Relaxed structures: Ag2ZnSnS4

In Ag2ZnSnS4, one Ag atom in 8 was replaced by Ca or Pd. All runs used one cell of 32 atoms, in which the atoms and the lattice relaxed.

Ca substituting for Ag in Ag2ZnSnS4 (I-42m), 1 in 8, relaxed in r2SCAN:
{"group": "I-4", "cell": {"a": 7.825, "c": 24.569}, "sites": [["Ag", "2a", 0, 0, 0], ["Ag", "2b", 0, 0, 0.5], ["Ag", "2d", 0, 0.5, 0.75], ["Ag", "4e", 0, 0, 0.2501], ["Ag", "4f", 0, 0.5, 0.0017], ["Ca", "2c", 0, 0.5, 0.25], ["S", "8g", 0.0059, 0.2397, 0.1786], ["S", "8g", 0.0084, 0.7513, 0.4327], ["S", "8g", 0.0098, 0.7477, 0.9342], ["S", "8g", 0.0098, 0.2504, 0.6825], ["Sn", "8g", 0.2421, 0.7474, 0.6224], ["Zn", "8g", 0.2455, 0.2511, 0.6232]]}

Ca substituting for Ag in Ag2ZnSnS4 (I-42m), 1 in 8, relaxed in PBEsol:
{"group": "I-4", "cell": {"a": 7.799, "c": 24.004}, "sites": [["Ag", "2a", 0, 0, 0], ["Ag", "2b", 0, 0, 0.5], ["Ag", "2d", 0, 0.5, 0.75], ["Ag", "4e", 0, 0, 0.2505], ["Ag", "4f", 0, 0.5, 0.0022], ["Ca", "2c", 0, 0.5, 0.25], ["S", "8g", 0.0073, 0.237, 0.1791], ["S", "8g", 0.0101, 0.7518, 0.4342], ["S", "8g", 0.0111, 0.7472, 0.9361], ["S", "8g", 0.0116, 0.2508, 0.684], ["Sn", "8g", 0.2413, 0.7471, 0.6221], ["Zn", "8g", 0.2452, 0.2518, 0.6229]]}

Pd substituting for Ag in Ag2ZnSnS4 (I-42m), 1 in 8, spin-polarized, relaxed in PBEsol (doubtful):
{"group": "I-4", "cell": {"a": 7.725, "c": 23.642}, "sites": [["Ag", "2a", 0, 0, 0], ["Ag", "2b", 0, 0, 0.5], ["Ag", "2d", 0, 0.5, 0.75], ["Ag", "4e", 0, 0, 0.2458], ["Ag", "4f", 0, 0.5, 0.501], ["Pd", "2c", 0, 0.5, 0.25], ["S", "8g", 0.0065, 0.2471, 0.6848], ["S", "8g", 0.0067, 0.7491, 0.4338], ["S", "8g", 0.0088, 0.2621, 0.1873], ["S", "8g", 0.0108, 0.7513, 0.9329], ["Sn", "8g", 0.2482, 0.7507, 0.1257], ["Zn", "8g", 0.2467, 0.75, 0.3738]]}
